Relaxed structures: SrCoGaO6

In SrCoGaO6, every Ga atom was replaced by Al or In. Each began in the structure of SrCoGaO6, and the atoms and the lattice relaxed within its symmetry.

SrCoAlO6 (P-31c), spin-polarized, relaxed in PBEsol (VASP):
{"group": "P-31c", "cell": {"a": 4.888, "c": 10.799}, "sites": [["Al", "2c", "1/3", "2/3", 0.25], ["Co", "2d", "1/3", "2/3", 0.75], ["O", "12i", 0.0102, 0.3826, 0.8459], ["Sr", "2b", 0, 0, 0]]}

SrCoInO6 (P-31c), spin-polarized, relaxed in PBEsol (VASP):
{"group": "P-31c", "cell": {"a": 5.274, "c": 10.343}, "sites": [["Co", "2d", "1/3", "2/3", 0.75], ["In", "2c", "1/3", "2/3", 0.25], ["O", "12i", 0.0461, 0.3989, 0.8534], ["Sr", "2b", 0, 0, 0]]}

SrCoAlO6 (P-31c), held on the lattice of SrCoGaO6, spin-polarized, relaxed in r2SCAN (VASP):
{"group": "P-31c", "cell": {"a": 5.018, "c": 10.723}, "sites": [["Al", "2c", "1/3", "2/3", 0.25], ["Co", "2d", "1/3", "2/3", 0.75], ["O", "12i", 0.0093, 0.3834, 0.8443], ["Sr", "2b", 0, 0, 0]]}

SrCoAlO6 (P-31c), held on the lattice of SrCoGaO6, spin-polarized, relaxed in PBEsol (VASP) (doubtful):
{"group": "P-31c", "cell": {"a": 5.007, "c": 10.617}, "sites": [["Al", "2c", "1/3", "2/3", 0.25], ["Co", "2d", "1/3", "2/3", 0.75], ["O", "12i", 0.01, 0.3896, 0.8461], ["Sr", "2b", 0, 0, 0]]}
